Relaxed structures: GaInAs2

Films of GaInAs2 with (110) faces were cut to different thicknesses. Each has the bulk's composition, and bare surfaces. Indices refer to the conventional cell of the ordered crystal (Pmc21). On the hexagonal axes of the simpler crystal in which In and Ga aren't told apart, (110) is of the type {10-10}. The in-plane lattice was held at the bulk's, and all atoms relaxed.

GaInAs2 (Pmc21), relaxed in PBEsol (GPAW):
{"group": "Pmc2_1", "cell": {"a": 4.138, "b": 7.2, "c": 6.833}, "sites": [["As", "2a", 0, 0.3466, 0.1379], ["As", "2b", 0.5, 0.1781, 0.6124], ["Ga", "2a", 0, 0.3377, 0.5002], ["In", "2b", 0.5, 0.1704, 0.9975]]}

The (110) surface of GaInAs2 (Pmc21), 3.6 Å film, relaxed in HSE06 (VASP):
8
Lattice="6.8368 0 0 0 8.3207 0 0 0 14.2842" pbc="T T F"
As 0.899 2.158 6.15
As 1.099 6.146 6.274
Ga 6.707 4.182 6.986
In 6.665 8.282 7.051
In 3.247 2.101 7.234
Ga 3.288 6.201 7.298
As 4.517 4.237 8.01
As 4.317 8.225 8.134

The (110) surface of GaInAs2 (Pmc21), 3.6 Å film, relaxed in PBEsol (GPAW):
8
Lattice="6.8333 0 0 0 8.3047 0 0 0 14.2842" pbc="T T F"
As 0.905 2.145 6.125
As 1.094 6.141 6.242
Ga 6.702 4.171 6.986
In 6.66 8.267 7.049
In 3.244 2.096 7.235
Ga 3.286 6.193 7.298
As 4.511 4.222 8.042
As 4.321 8.218 8.159

The (110) surface of GaInAs2 (Pmc21), 3.6 Å film, relaxed in r2SCAN (VASP):
8
Lattice="6.8372 0 0 0 8.3123 0 0 0 14.2842" pbc="T T F"
As 0.888 2.156 6.145
As 1.104 6.139 6.292
Ga 6.715 4.177 6.988
In 6.663 8.273 7.067
In 3.245 2.099 7.217
Ga 3.297 6.195 7.297
As 4.523 4.233 7.992
As 4.306 8.216 8.139

The (110) surface of GaInAs2 (Pmc21), 7.2 Å film, relaxed in HSE06 (VASP):
16
Lattice="6.8368 0 0 0 8.3207 0 0 0 17.8667" pbc="T T F"
As 0.699 2.162 6.26
As 0.942 6.126 6.259
In 3.124 2.093 7.054
Ga 3.145 6.193 7.148
Ga 0.194 4.183 7.586
In 0.175 8.263 7.609
As 4.474 4.234 7.681
As 4.311 8.217 7.855
As 0.893 4.229 10.012
As 1.055 8.212 10.186
In 3.594 4.182 10.258
Ga 3.613 8.262 10.281
Ga 6.564 6.253 10.718
In 6.542 2.032 10.813
As 4.118 1.963 11.606
As 4.361 6.319 11.608

The (110) surface of GaInAs2 (Pmc21), 7.2 Å film, relaxed in PBEsol (GPAW):
16
Lattice="6.8333 0 0 0 8.3047 0 0 0 17.8667" pbc="T T F"
As 0.687 2.144 6.263
As 0.919 6.124 6.255
In 3.104 2.087 7.084
Ga 3.127 6.181 7.169
Ga 0.215 4.172 7.605
In 0.192 8.247 7.648
As 4.485 4.218 7.662
As 4.327 8.206 7.846
As 0.91 4.216 10.021
In 3.609 4.175 10.219
As 1.068 8.203 10.204
Ga 3.631 8.25 10.262
Ga 6.544 6.24 10.698
In 6.521 2.03 10.782
As 4.104 1.972 11.604
As 4.336 6.297 11.612

The (110) surface of GaInAs2 (Pmc21), 7.2 Å film, relaxed in r2SCAN (VASP):
16
Lattice="6.8372 0 0 0 8.3123 0 0 0 17.8667" pbc="T T F"
As 0.69 2.158 6.264
As 0.948 6.121 6.267
In 3.121 2.089 7.048
Ga 3.148 6.188 7.15
Ga 0.194 4.179 7.583
In 0.174 8.254 7.626
As 4.481 4.233 7.66
As 4.309 8.206 7.86
As 0.891 4.227 10.007
In 3.593 4.179 10.241
As 1.062 8.2 10.206
Ga 3.612 8.254 10.284
Ga 6.567 6.245 10.717
In 6.54 2.031 10.819
As 4.108 1.962 11.603
As 4.367 6.312 11.6

The (110) surface of GaInAs2 (Pmc21), 10.7 Å film, relaxed in HSE06 (VASP):
24
Lattice="6.8368 0 0 0 8.3207 0 0 0 21.4492" pbc="T T F"
As 0.651 2.178 6.265
As 0.902 6.106 6.269
In 3.082 2.091 7.011
Ga 3.104 6.197 7.139
Ga 0.169 4.179 7.636
As 4.449 4.227 7.638
In 0.143 8.264 7.592
As 4.285 8.227 7.835
As 0.833 4.218 10.049
In 3.49 4.163 10.149
As 1.004 8.208 10.112
Ga 3.485 8.265 10.211
Ga 0.067 6.243 11.238
In 0.071 2.024 11.3
As 4.423 6.3 11.337
As 4.252 1.969 11.4
As 0.867 6.281 13.615
As 1.03 1.96 13.811
Ga 3.588 2.008 13.813
In 3.561 6.243 13.857
Ga 6.522 8.311 14.31
In 6.5 4.096 14.439
As 4.32 0.081 15.181
As 4.07 4.009 15.185

The (110) surface of GaInAs2 (Pmc21), 10.7 Å film, relaxed in PBEsol (GPAW):
24
Lattice="6.8333 0 0 0 8.3047 0 0 0 21.4492" pbc="T T F"
As 0.64 2.166 6.263
As 0.881 6.096 6.268
In 3.06 2.083 7.049
Ga 3.087 6.184 7.168
As 4.456 4.21 7.629
In 0.149 8.249 7.609
Ga 0.18 4.164 7.655
As 4.296 8.215 7.837
As 0.844 4.199 10.059
In 3.493 4.155 10.129
As 1.007 8.201 10.113
Ga 3.491 8.251 10.208
Ga 0.075 6.229 11.241
In 0.077 2.02 11.32
As 4.423 6.279 11.336
As 4.26 1.976 11.39
As 0.88 6.265 13.612
As 1.039 1.965 13.82
Ga 3.597 2.011 13.794
In 3.566 6.231 13.84
Ga 6.503 8.295 14.281
In 6.477 4.092 14.401
As 4.298 0.079 15.181
As 4.056 4.009 15.186

The (110) surface of GaInAs2 (Pmc21), 10.7 Å film, relaxed in r2SCAN (VASP):
24
Lattice="6.8372 0 0 0 8.3123 0 0 0 21.4492" pbc="T T F"
As 0.642 2.173 6.268
As 0.909 6.095 6.282
In 3.079 2.083 7.006
Ga 3.108 6.187 7.146
Ga 0.164 4.169 7.638
As 4.455 4.222 7.622
In 0.14 8.253 7.606
As 4.284 8.213 7.842
As 0.83 4.214 10.047
In 3.488 4.156 10.138
As 1.011 8.2 10.123
Ga 3.487 8.257 10.216
Ga 0.069 6.236 11.233
In 0.07 2.024 11.311
As 4.43 6.293 11.327
As 4.248 1.967 11.403
As 0.865 6.28 13.608
As 1.036 1.959 13.827
Ga 3.583 2.012 13.812
In 3.559 6.24 13.844
Ga 6.527 8.306 14.303
In 6.497 4.097 14.443
As 4.328 0.086 15.167
As 4.06 4.008 15.181
